Relaxed structures from a DFT study of interstitial W in Al2O3 (R-3c)

They can include metastable forms and reference structures, such as a clean host or a free molecule. Learned potentials proposed many of the starting structures, and made any amorphous part.

A periodic cell (Al32O48W, charge +5, atomic moments summing to 0.9 μB), relaxed in r2SCAN:
81
Lattice="-4.7595 -8.2436 0 -9.5189 0 0 -4.7595 -2.7479 -8.6638" pbc="T T T"
Al -9.511 -8.274 -8.441
Al -11.926 -4.116 -8.44
Al -7.118 -4.103 -8.441
Al -14.278 -8.245 -8.183
O -8.731 -6.765 -7.672
O -11.013 -5.547 -7.671
O -8.814 -4.179 -7.671
O -8.593 -9.61 -7.574
O -11.138 -8.341 -7.553
O -6.245 -5.477 -7.553
O -13.543 -4.242 -7.574
O -11.172 -2.671 -7.553
O -6.42 -2.638 -7.574
O -13.321 -9.604 -7.535
O -15.934 -8.394 -7.535
O -13.58 -6.736 -7.534
Al -11.946 -6.888 -6.796
Al -7.102 -6.903 -6.795
Al -9.508 -2.701 -6.796
Al -4.759 -2.749 -6.775
Al -9.52 -5.497 -6.743
Al -16.674 -9.615 -6.261
Al -11.893 -9.635 -6.261
Al -14.267 -5.485 -6.261
O -15.009 -9.753 -5.419
O -10.281 -9.785 -5.411
O -12.609 -8.127 -5.418
O -7.874 -8.075 -5.383
O -15.217 -6.859 -5.418
O -10.312 -6.873 -5.439
O -12.573 -5.635 -5.384
O -7.929 -5.499 -5.439
O -10.314 -4.124 -5.439
O -5.425 -4.015 -5.411
O -8.109 -2.784 -5.384
O -12.849 -2.692 -5.411
Al -9.503 -8.425 -4.601
Al -14.278 -8.245 -4.589
Al -12.062 -4.048 -4.602
Al -6.991 -4.018 -4.601
W -9.518 -5.497 -4.334
Al -12.045 -6.976 -4.062
Al -6.975 -6.947 -4.062
Al -4.758 -2.749 -4.074
Al -9.534 -2.57 -4.062
O -6.188 -8.302 -3.252
O -10.928 -8.211 -3.278
O -13.612 -6.979 -3.252
O -6.464 -5.36 -3.279
O -11.163 -2.92 -3.28
O -8.756 -1.21 -3.252
O -8.724 -6.871 -3.224
O -11.106 -5.496 -3.223
O -8.725 -4.121 -3.225
O -3.82 -4.136 -3.245
O -6.428 -2.868 -3.245
O -4.029 -1.242 -3.245
Al -4.77 -5.51 -2.403
Al -7.144 -1.36 -2.402
Al -2.363 -1.38 -2.402
Al -9.529 -8.295 -1.866
Al -14.279 -8.245 -1.888
Al -9.52 -5.499 -1.917
Al -11.936 -4.091 -1.868
Al -7.092 -4.107 -1.867
O -12.618 -8.357 -1.089
O -7.865 -8.324 -1.109
O -5.494 -6.753 -1.089
O -12.793 -5.518 -1.111
O -5.457 -4.26 -1.129
O -7.9 -2.654 -1.11
O -3.103 -2.601 -1.129
O -10.445 -1.384 -1.09
O -5.717 -1.391 -1.128
O -10.224 -6.818 -0.991
O -8.024 -5.448 -0.992
O -10.308 -4.229 -0.991
Al -4.759 -2.75 -0.482
Al -11.921 -6.892 -0.222
Al -7.111 -6.879 -0.222
Al -9.526 -2.721 -0.222

A periodic cell (Al32O48W, charge +6), relaxed in r2SCAN:
81
Lattice="-4.7595 -8.2436 0 -9.5189 0 0 -4.7595 -2.7479 -8.6638" pbc="T T T"
Al -9.565 -8.328 -8.521
Al -11.959 -4.089 -8.52
Al -7.091 -4.135 -8.521
Al -14.298 -8.264 -8.277
O -8.608 -9.63 -7.616
O -11.157 -8.336 -7.567
O -8.67 -6.906 -7.622
O -11.178 -5.573 -7.62
O -6.286 -5.509 -7.568
O -13.565 -4.267 -7.615
O -8.77 -4.068 -7.623
O -11.172 -2.703 -7.567
O -6.442 -2.653 -7.616
O -13.338 -9.6 -7.536
O -15.933 -8.428 -7.536
O -13.622 -6.765 -7.536
W -9.536 -5.515 -6.909
Al -4.779 -2.77 -6.874
Al -12.053 -6.987 -6.707
Al -7.008 -6.961 -6.708
Al -9.553 -2.603 -6.708
Al -11.893 -9.66 -6.265
Al -16.708 -9.65 -6.266
Al -14.293 -5.485 -6.264
O -10.257 -9.753 -5.457
O -10.329 -6.803 -5.459
O -8.031 -5.56 -5.461
O -10.258 -4.193 -5.459
O -5.513 -4.023 -5.456
O -12.847 -2.778 -5.456
O -15.043 -9.779 -5.389
O -12.616 -8.156 -5.389
O -7.884 -8.143 -5.369
O -15.235 -6.864 -5.389
O -12.64 -5.638 -5.368
O -8.092 -2.772 -5.37
Al -14.297 -8.266 -4.569
Al -9.542 -8.341 -4.594
Al -11.983 -4.103 -4.593
Al -7.092 -4.108 -4.593
Al -9.539 -5.518 -4.366
Al -4.78 -2.769 -4.315
Al -7.083 -6.959 -4.038
Al -12.012 -6.924 -4.039
Al -9.518 -2.672 -4.04
O -6.216 -8.299 -3.253
O -10.953 -8.227 -3.292
O -13.606 -7.003 -3.252
O -8.83 -6.868 -3.295
O -11.062 -5.454 -3.294
O -6.484 -5.388 -3.293
O -8.721 -4.228 -3.296
O -11.177 -2.937 -3.293
O -8.791 -1.251 -3.253
O -3.917 -4.063 -3.194
O -6.329 -2.869 -3.193
O -4.09 -1.376 -3.194
Al -4.815 -5.563 -2.44
Al -2.341 -1.406 -2.441
Al -7.179 -1.342 -2.44
Al -9.538 -5.519 -2.049
Al -14.298 -8.266 -1.908
Al -9.559 -8.228 -1.882
Al -7.182 -4.182 -1.883
Al -11.873 -4.146 -1.884
Al -4.778 -2.77 -1.78
O -12.634 -8.359 -1.112
O -7.892 -8.362 -1.133
O -5.532 -6.78 -1.112
O -12.823 -5.522 -1.132
O -5.507 -4.274 -1.144
O -7.9 -2.674 -1.133
O -3.112 -2.65 -1.145
O -10.45 -1.417 -1.111
O -5.717 -1.389 -1.144
O -10.257 -6.796 -1.011
O -8.073 -5.502 -1.01
O -10.284 -4.259 -1.01
Al -11.932 -6.885 -0.235
Al -7.158 -6.908 -0.235
Al -9.525 -2.761 -0.235

A periodic cell (Al32O48W, charge +5, atomic moments summing to 0.9 μB), relaxed in r2SCAN:
81
Lattice="-4.7595 -8.2436 0 -9.5189 0 0 -4.7595 -2.7479 -8.6638" pbc="T T T"
Al -9.525 -2.753 -8.565
Al -14.276 -8.176 -8.396
Al -9.526 -8.249 -8.42
Al -11.976 -4.154 -8.393
Al -7.088 -4.173 -8.395
O -13.442 -9.666 -7.552
O -8.596 -9.642 -7.594
O -15.944 -8.353 -7.64
O -11.197 -8.356 -7.595
O -8.787 -6.746 -7.595
O -10.988 -5.51 -7.64
O -8.799 -4.147 -7.553
O -11.096 -2.689 -7.551
O -6.411 -2.637 -7.64
O -13.564 -6.756 -7.544
O -6.214 -5.499 -7.545
O -13.562 -4.246 -7.543
Al -11.927 -6.855 -6.727
Al -7.121 -6.866 -6.728
Al -4.775 -2.779 -6.725
Al -16.798 -9.558 -6.276
Al -11.786 -9.539 -6.28
Al -9.517 -5.645 -6.279
Al -14.287 -5.502 -6.128
W -9.528 -2.752 -6.045
O -10.203 -9.743 -5.452
O -7.896 -8.085 -5.452
O -10.484 -6.915 -5.453
O -15.179 -9.56 -5.384
O -12.663 -8.167 -5.42
O -15.218 -6.877 -5.378
O -12.63 -5.622 -5.377
O -7.887 -5.577 -5.422
O -10.329 -4.246 -5.384
O -5.494 -4.007 -5.379
O -12.79 -2.761 -5.42
O -7.836 -2.702 -5.389
Al -9.528 -8.247 -4.702
Al -14.274 -8.204 -4.489
Al -7.115 -4.162 -4.491
Al -11.952 -4.138 -4.489
Al -11.911 -6.863 -4.094
Al -7.134 -6.875 -4.094
Al -4.773 -2.763 -4.095
O -10.99 -8.263 -3.304
O -8.806 -6.974 -3.303
O -4.025 -1.263 -3.303
O -6.252 -8.235 -3.182
O -13.544 -6.989 -3.225
O -11.175 -5.418 -3.182
O -6.426 -5.397 -3.226
O -8.583 -4.138 -3.193
O -3.85 -4.114 -3.224
O -11.199 -2.877 -3.193
O -6.393 -2.846 -3.183
O -8.798 -1.239 -3.194
Al -9.526 -2.75 -2.604
Al -9.502 -5.536 -2.442
Al -4.767 -5.501 -2.423
Al -2.43 -1.382 -2.44
Al -7.127 -1.341 -2.44
Al -9.528 -8.245 -2.244
Al -14.26 -8.197 -1.894
Al -7.115 -4.176 -1.896
Al -11.962 -4.128 -1.895
O -5.467 -6.757 -1.077
O -12.85 -5.477 -1.077
O -5.505 -4.268 -1.077
O -10.214 -4.153 -1.143
O -7.975 -2.653 -1.149
O -10.39 -1.459 -1.144
O -12.593 -8.376 -1.045
O -8.004 -8.32 -1.018
O -10.229 -6.898 -1.017
O -8.103 -5.529 -1.048
O -3.124 -2.598 -1.044
O -5.59 -1.289 -1.019
Al -11.98 -6.817 -0.272
Al -7.063 -6.837 -0.273
Al -4.78 -2.845 -0.272
Al -9.525 -2.753 -0.038

A periodic cell (Al32O48W, charge +5, atomic moments summing to 1 μB), relaxed in r2SCAN:
81
Lattice="-4.7595 -8.2436 0 -9.5189 0 0 -4.7595 -2.7479 -8.6638" pbc="T T T"
Al -14.239 -5.486 -8.517
Al -14.193 -8.249 -8.388
Al -9.456 -8.229 -8.394
Al -7.094 -4.104 -8.392
Al -11.822 -4.09 -8.236
O -13.26 -9.612 -7.614
O -8.519 -9.606 -7.586
O -15.855 -8.3 -7.61
O -11.108 -8.341 -7.575
O -8.724 -6.742 -7.584
O -10.932 -5.507 -7.611
O -8.738 -4.238 -7.62
O -11.102 -2.581 -7.629
O -6.315 -2.633 -7.601
O -13.503 -6.773 -7.503
O -6.179 -5.436 -7.489
O -13.457 -4.216 -7.494
Al -9.44 -2.73 -6.924
Al -11.825 -6.88 -6.724
Al -7.089 -6.857 -6.726
Al -4.697 -2.701 -6.737
Al -16.592 -9.579 -6.272
Al -11.814 -9.595 -6.262
Al -9.459 -5.505 -6.272
Al -14.22 -5.472 -6.071
O -14.916 -9.687 -5.507
O -10.228 -4.006 -5.51
O -7.963 -2.773 -5.475
O -10.175 -9.704 -5.393
O -12.56 -8.147 -5.367
O -7.775 -8.113 -5.419
O -15.159 -6.835 -5.366
O -10.386 -6.847 -5.411
O -12.561 -5.6 -5.384
O -7.839 -5.598 -5.394
O -5.404 -3.961 -5.363
O -12.71 -2.715 -5.402
Al -7.063 -4.156 -4.651
Al -14.24 -8.207 -4.617
Al -9.408 -8.199 -4.642
Al -11.833 -4.124 -4.592
Al -9.472 -2.756 -4.488
Al -4.608 -2.712 -4.151
Al -7.068 -6.859 -4.088
Al -11.86 -6.801 -4.124
O -8.701 -6.969 -3.252
O -10.986 -2.786 -3.251
O -6.352 -2.841 -3.252
O -8.795 -1.396 -3.274
O -6.14 -8.249 -3.231
O -10.882 -8.106 -3.231
O -13.49 -7.004 -3.229
O -11.112 -5.328 -3.236
O -6.378 -5.33 -3.247
O -3.749 -4.078 -3.248
O -8.641 -4.022 -3.224
O -4.008 -1.222 -3.244
Al -9.481 -5.556 -2.436
Al -4.688 -5.462 -2.415
W -6.979 -1.329 -2.4
Al -2.389 -1.331 -2.435
Al -9.503 -2.76 -2.173
Al -9.338 -8.151 -1.903
Al -14.306 -8.106 -1.901
Al -7.036 -4.259 -1.858
Al -11.918 -4.146 -1.899
O -12.606 -8.379 -1.076
O -7.73 -8.353 -1.081
O -10.192 -6.714 -1.095
O -5.454 -6.687 -1.075
O -12.779 -5.498 -1.086
O -8.046 -5.498 -1.082
O -5.412 -4.185 -1.103
O -10.179 -4.077 -1.097
O -7.935 -2.721 -1.105
O -3.012 -2.604 -1.105
O -10.238 -1.446 -1.107
O -5.559 -1.297 -1.049
Al -11.83 -6.8 -0.216
Al -7.062 -6.85 -0.209
Al -4.654 -2.766 -0.217

A periodic cell (Al32O48W, charge +3, atomic moments summing to 2.8 μB), relaxed in r2SCAN:
81
Lattice="-4.7595 -8.2436 0 -9.5189 0 0 -4.7595 -2.7479 -8.6638" pbc="T T T"
Al -14.275 -8.2 -8.414
Al -11.936 -4.067 -8.427
Al -7.105 -4.077 -8.413
O -11.061 -5.502 -7.659
O -8.79 -4.096 -7.656
O -13.312 -9.544 -7.561
O -13.592 -6.724 -7.575
O -6.21 -5.442 -7.561
O -13.545 -4.221 -7.566
O -11.198 -2.579 -7.564
O -8.709 -9.522 -7.546
O -15.94 -8.342 -7.548
O -11.019 -8.258 -7.539
O -8.751 -6.944 -7.548
O -6.396 -2.568 -7.546
Al -12.001 -6.82 -6.763
Al -7.01 -6.825 -6.721
Al -4.757 -2.806 -6.736
Al -9.52 -2.651 -6.724
Al -9.509 -8.267 -6.457
Al -16.582 -9.635 -6.206
Al -11.959 -9.639 -6.21
Al -14.265 -5.462 -6.235
W -9.513 -5.415 -6.24
O -14.973 -9.653 -5.401
O -10.228 -9.608 -5.406
O -7.987 -8.181 -5.401
O -12.602 -8.108 -5.424
O -15.17 -6.866 -5.399
O -12.574 -5.599 -5.414
O -5.466 -3.958 -5.396
O -10.325 -3.793 -5.366
O -12.843 -2.697 -5.409
O -8.065 -2.743 -5.397
O -10.368 -7.079 -5.321
O -7.69 -5.632 -5.342
Al -14.25 -8.215 -4.558
Al -11.907 -4.077 -4.544
Al -7.115 -4.073 -4.536
Al -9.497 -8.237 -4.151
Al -11.893 -6.863 -4.056
Al -4.736 -2.739 -4.057
Al -7.083 -6.814 -4.014
Al -9.519 -2.696 -4.038
O -13.541 -6.966 -3.271
O -11.13 -5.367 -3.274
O -3.802 -4.097 -3.269
O -6.393 -2.794 -3.256
O -6.223 -8.225 -3.245
O -6.384 -5.322 -3.234
O -8.58 -4.095 -3.245
O -11.171 -2.815 -3.204
O -8.777 -1.214 -3.233
O -10.984 -8.192 -3.125
O -8.73 -6.95 -3.145
O -4.038 -1.281 -3.138
Al -4.729 -5.468 -2.558
Al -9.503 -5.442 -2.384
Al -7.152 -1.35 -2.377
Al -2.358 -1.346 -2.366
Al -14.275 -8.224 -1.923
Al -11.87 -4.076 -1.921
Al -7.141 -4.075 -1.921
Al -9.513 -8.197 -1.715
O -5.516 -6.725 -1.137
O -12.788 -5.495 -1.149
O -10.242 -4.208 -1.071
O -5.453 -4.162 -1.14
O -7.879 -2.594 -1.093
O -10.439 -1.333 -1.062
O -12.655 -8.296 -1.034
O -7.842 -8.332 -1.042
O -10.224 -6.7 -1.023
O -8.02 -5.443 -1.034
O -3.109 -2.633 -1.027
O -5.717 -1.315 -1.041
Al -9.518 -2.717 -0.251
Al -4.788 -2.667 -0.307
Al -7.138 -6.853 -0.245
Al -11.871 -6.828 -0.237
Al -4.747 -5.465 -0.113

A periodic cell (Al32O48W, charge +3, atomic moments summing to 0.9 μB), relaxed in r2SCAN:
81
Lattice="-4.7595 -8.2436 0 -9.5189 0 0 -4.7595 -2.7479 -8.6638" pbc="T T T"
Al -14.274 -8.198 -8.412
Al -11.934 -4.066 -8.427
Al -7.11 -4.075 -8.41
O -11.048 -5.502 -7.659
O -8.802 -4.084 -7.66
O -13.31 -9.542 -7.562
O -8.756 -6.955 -7.553
O -13.59 -6.722 -7.573
O -6.214 -5.441 -7.558
O -13.544 -4.222 -7.565
O -11.199 -2.576 -7.565
O -8.708 -9.528 -7.544
O -15.941 -8.34 -7.548
O -11.02 -8.259 -7.537
O -6.397 -2.569 -7.545
Al -11.999 -6.82 -6.759
Al -7.017 -6.825 -6.724
Al -4.757 -2.806 -6.735
Al -9.522 -2.652 -6.723
Al -9.508 -8.266 -6.458
W -9.529 -5.426 -6.253
Al -16.583 -9.638 -6.207
Al -11.959 -9.637 -6.213
Al -14.267 -5.461 -6.234
O -14.972 -9.649 -5.4
O -10.228 -9.61 -5.404
O -7.987 -8.181 -5.399
O -12.602 -8.107 -5.425
O -15.178 -6.864 -5.401
O -12.577 -5.599 -5.415
O -5.469 -3.958 -5.396
O -10.314 -3.788 -5.37
O -12.841 -2.7 -5.408
O -8.065 -2.741 -5.396
O -10.365 -7.083 -5.318
O -7.715 -5.627 -5.339
Al -14.25 -8.21 -4.558
Al -11.898 -4.08 -4.548
Al -7.115 -4.071 -4.533
Al -9.498 -8.242 -4.15
Al -11.889 -6.861 -4.058
Al -4.733 -2.741 -4.057
Al -7.086 -6.818 -4.016
Al -9.517 -2.689 -4.036
O -13.539 -6.966 -3.271
O -11.128 -5.366 -3.273
O -3.799 -4.1 -3.271
O -6.392 -2.796 -3.254
O -6.221 -8.224 -3.246
O -6.386 -5.323 -3.236
O -8.582 -4.092 -3.244
O -11.169 -2.814 -3.205
O -8.775 -1.211 -3.232
O -10.984 -8.192 -3.124
O -8.732 -6.951 -3.146
O -4.037 -1.284 -3.136
Al -4.729 -5.469 -2.56
Al -9.501 -5.441 -2.383
Al -7.152 -1.35 -2.376
Al -2.356 -1.345 -2.366
Al -14.274 -8.224 -1.923
Al -11.866 -4.078 -1.923
Al -7.14 -4.075 -1.918
Al -9.513 -8.197 -1.715
O -5.516 -6.725 -1.139
O -12.786 -5.497 -1.15
O -10.241 -4.208 -1.068
O -5.452 -4.165 -1.141
O -7.878 -2.593 -1.09
O -10.439 -1.332 -1.059
O -12.655 -8.296 -1.033
O -7.842 -8.332 -1.043
O -10.222 -6.701 -1.021
O -8.02 -5.441 -1.034
O -3.106 -2.634 -1.028
O -5.717 -1.317 -1.041
Al -4.782 -2.668 -0.314
Al -7.138 -6.853 -0.245
Al -11.868 -6.828 -0.237
Al -9.519 -2.716 -0.248
Al -4.744 -5.47 -0.113

A periodic cell (Al32O48W, charge +4, atomic moments summing to 1.9 μB), relaxed in r2SCAN:
81
Lattice="-4.7595 -8.2436 0 -9.5189 0 0 -4.7595 -2.7479 -8.6638" pbc="T T T"
Al -14.27 -8.196 -8.42
Al -11.924 -4.066 -8.43
Al -7.092 -4.074 -8.416
O -13.302 -9.536 -7.566
O -13.588 -6.723 -7.57
O -10.987 -5.522 -7.61
O -6.211 -5.441 -7.557
O -13.527 -4.229 -7.562
O -8.792 -4.109 -7.642
O -11.19 -2.589 -7.555
O -8.705 -9.514 -7.544
O -15.938 -8.352 -7.55
O -11.014 -8.258 -7.537
O -8.776 -6.894 -7.522
O -6.391 -2.568 -7.544
Al -9.508 -2.617 -6.75
Al -12.012 -6.85 -6.748
Al -6.997 -6.842 -6.749
Al -4.751 -2.812 -6.742
Al -9.509 -8.271 -6.458
Al -16.586 -9.641 -6.205
Al -11.952 -9.643 -6.211
Al -14.267 -5.459 -6.235
W -9.522 -5.372 -6.207
O -14.971 -9.677 -5.397
O -10.227 -9.599 -5.399
O -7.985 -8.174 -5.407
O -12.603 -8.113 -5.419
O -15.2 -6.859 -5.401
O -12.575 -5.605 -5.416
O -7.767 -5.622 -5.373
O -5.473 -3.956 -5.398
O -10.334 -3.856 -5.389
O -12.841 -2.702 -5.408
O -8.083 -2.75 -5.406
O -10.361 -7.053 -5.331
Al -14.258 -8.213 -4.556
Al -11.941 -4.085 -4.522
Al -7.106 -4.051 -4.529
Al -9.499 -8.24 -4.151
Al -4.738 -2.73 -4.055
Al -11.904 -6.863 -4.041
Al -7.092 -6.833 -4.015
Al -9.511 -2.674 -4.018
O -6.222 -8.233 -3.252
O -13.553 -6.962 -3.274
O -11.133 -5.367 -3.274
O -6.402 -5.32 -3.263
O -8.59 -4.091 -3.255
O -3.814 -4.095 -3.262
O -6.398 -2.792 -3.255
O -8.733 -6.948 -3.152
O -11.169 -2.827 -3.223
O -8.772 -1.21 -3.228
O -10.982 -8.187 -3.127
O -4.035 -1.28 -3.135
Al -4.746 -5.47 -2.562
Al -9.503 -5.444 -2.379
Al -2.352 -1.351 -2.37
Al -7.149 -1.341 -2.374
Al -14.272 -8.223 -1.921
Al -11.863 -4.085 -1.915
Al -7.146 -4.076 -1.919
Al -9.508 -8.194 -1.717
O -5.519 -6.722 -1.147
O -12.79 -5.489 -1.137
O -10.236 -4.207 -1.069
O -5.457 -4.162 -1.142
O -7.859 -2.597 -1.074
O -10.431 -1.335 -1.062
O -12.651 -8.295 -1.031
O -7.842 -8.337 -1.036
O -10.22 -6.701 -1.021
O -8.022 -5.441 -1.042
O -3.092 -2.633 -1.034
O -5.712 -1.317 -1.034
Al -4.762 -2.668 -0.352
Al -7.137 -6.851 -0.251
Al -9.512 -2.716 -0.25
Al -11.867 -6.828 -0.243
Al -4.754 -5.468 -0.115

A periodic cell (Al32O48W, charge +4), relaxed in r2SCAN:
81
Lattice="-4.7595 -8.2436 0 -9.5189 0 0 -4.7595 -2.7479 -8.6638" pbc="T T T"
Al -14.262 -8.204 -8.424
Al -11.923 -4.066 -8.416
Al -7.095 -4.065 -8.422
O -13.304 -9.536 -7.558
O -15.925 -8.37 -7.561
O -8.739 -6.946 -7.576
O -13.588 -6.723 -7.566
O -10.949 -5.517 -7.555
O -13.533 -4.229 -7.555
O -8.799 -4.062 -7.641
O -11.201 -2.583 -7.561
O -8.71 -9.52 -7.542
O -11.021 -8.248 -7.539
O -6.222 -5.439 -7.549
O -6.394 -2.568 -7.543
Al -6.987 -6.874 -6.785
Al -12.021 -6.855 -6.724
Al -4.754 -2.803 -6.737
Al -9.527 -2.624 -6.725
Al -9.516 -8.246 -6.465
W -9.459 -5.391 -6.257
Al -16.597 -9.646 -6.207
Al -11.953 -9.638 -6.212
Al -14.272 -5.455 -6.23
O -14.982 -9.654 -5.398
O -10.228 -9.585 -5.399
O -7.989 -8.158 -5.41
O -12.605 -8.113 -5.412
O -15.226 -6.85 -5.401
O -12.591 -5.605 -5.411
O -7.821 -5.609 -5.386
O -5.49 -3.954 -5.398
O -10.337 -3.828 -5.413
O -12.851 -2.702 -5.404
O -8.077 -2.74 -5.398
O -10.371 -7.02 -5.327
Al -14.26 -8.211 -4.556
Al -11.911 -4.088 -4.541
Al -7.107 -4.019 -4.503
Al -9.514 -8.236 -4.152
Al -4.73 -2.728 -4.055
Al -11.896 -6.854 -4.039
Al -7.086 -6.852 -4.001
Al -9.528 -2.684 -4.038
O -13.553 -6.966 -3.277
O -11.133 -5.363 -3.266
O -6.409 -5.323 -3.273
O -8.586 -4.086 -3.251
O -3.808 -4.097 -3.272
O -6.217 -8.238 -3.247
O -8.731 -6.943 -3.162
O -11.172 -2.825 -3.218
O -6.387 -2.788 -3.24
O -8.777 -1.22 -3.227
O -10.986 -8.189 -3.116
O -4.036 -1.273 -3.136
Al -4.743 -5.468 -2.571
Al -9.505 -5.442 -2.383
Al -2.351 -1.355 -2.37
Al -7.154 -1.345 -2.367
Al -14.27 -8.229 -1.92
Al -11.86 -4.091 -1.923
Al -7.146 -4.076 -1.911
Al -9.51 -8.204 -1.715
O -5.523 -6.726 -1.152
O -12.787 -5.503 -1.152
O -10.235 -4.209 -1.064
O -5.457 -4.17 -1.14
O -7.851 -2.601 -1.056
O -10.43 -1.337 -1.057
O -12.649 -8.305 -1.031
O -7.84 -8.336 -1.044
O -10.215 -6.705 -1.028
O -8.02 -5.445 -1.044
O -3.084 -2.635 -1.033
O -5.706 -1.332 -1.014
Al -4.741 -2.686 -0.348
Al -7.14 -6.854 -0.247
Al -11.864 -6.835 -0.249
Al -9.512 -2.718 -0.246
Al -4.746 -5.485 -0.12

A periodic cell (Al32O48W, charge +5, atomic moments summing to 1 μB), relaxed in r2SCAN:
81
Lattice="-4.7595 -8.2436 0 -9.5189 0 0 -4.7595 -2.7479 -8.6638" pbc="T T T"
Al -14.264 -8.201 -8.434
Al -11.931 -4.06 -8.428
Al -7.075 -4.073 -8.427
O -13.296 -9.53 -7.562
O -15.926 -8.376 -7.561
O -13.601 -6.725 -7.568
O -10.953 -5.524 -7.565
O -13.53 -4.233 -7.557
O -8.798 -4.12 -7.594
O -8.706 -9.516 -7.545
O -11.012 -8.249 -7.535
O -8.759 -6.89 -7.537
O -6.229 -5.44 -7.541
O -11.187 -2.598 -7.549
O -6.396 -2.569 -7.538
Al -6.977 -6.882 -6.783
Al -12.038 -6.863 -6.741
Al -4.753 -2.812 -6.744
Al -9.515 -2.578 -6.738
Al -9.505 -8.271 -6.468
Al -16.594 -9.647 -6.206
Al -11.946 -9.64 -6.206
Al -14.278 -5.451 -6.229
W -9.491 -5.368 -6.239
O -14.979 -9.682 -5.391
O -10.225 -9.571 -5.391
O -7.984 -8.158 -5.415
O -12.591 -8.104 -5.412
O -10.33 -6.98 -5.365
O -15.234 -6.849 -5.397
O -12.584 -5.605 -5.414
O -7.86 -5.59 -5.393
O -10.327 -3.894 -5.412
O -5.49 -3.947 -5.396
O -12.846 -2.704 -5.408
O -8.089 -2.744 -5.4
Al -14.259 -8.212 -4.555
Al -11.946 -4.088 -4.52
Al -7.101 -4.008 -4.494
Al -9.494 -8.239 -4.152
Al -4.731 -2.726 -4.052
Al -11.917 -6.852 -4.025
Al -7.077 -6.855 -3.994
Al -9.509 -2.664 -4.003
O -13.564 -6.962 -3.277
O -11.131 -5.366 -3.276
O -6.417 -5.319 -3.281
O -8.591 -4.082 -3.25
O -3.818 -4.095 -3.26
O -6.218 -8.247 -3.247
O -8.723 -6.942 -3.167
O -11.167 -2.835 -3.234
O -6.389 -2.78 -3.242
O -8.767 -1.205 -3.225
O -10.976 -8.177 -3.135
O -4.033 -1.276 -3.13
Al -4.756 -5.469 -2.572
Al -9.502 -5.446 -2.38
Al -2.348 -1.361 -2.372
Al -7.147 -1.333 -2.371
Al -14.271 -8.227 -1.917
Al -11.859 -4.096 -1.92
Al -7.156 -4.077 -1.909
Al -9.503 -8.199 -1.719
O -5.528 -6.729 -1.153
O -12.791 -5.494 -1.14
O -10.236 -4.208 -1.068
O -5.465 -4.182 -1.148
O -7.846 -2.598 -1.057
O -10.427 -1.344 -1.061
O -12.643 -8.299 -1.034
O -7.846 -8.348 -1.022
O -10.213 -6.707 -1.029
O -8.021 -5.445 -1.042
O -3.084 -2.636 -1.032
O -5.7 -1.322 -1.012
Al -4.755 -2.702 -0.411
Al -7.14 -6.856 -0.252
Al -11.86 -6.831 -0.255
Al -9.506 -2.721 -0.249
Al -4.754 -5.491 -0.123
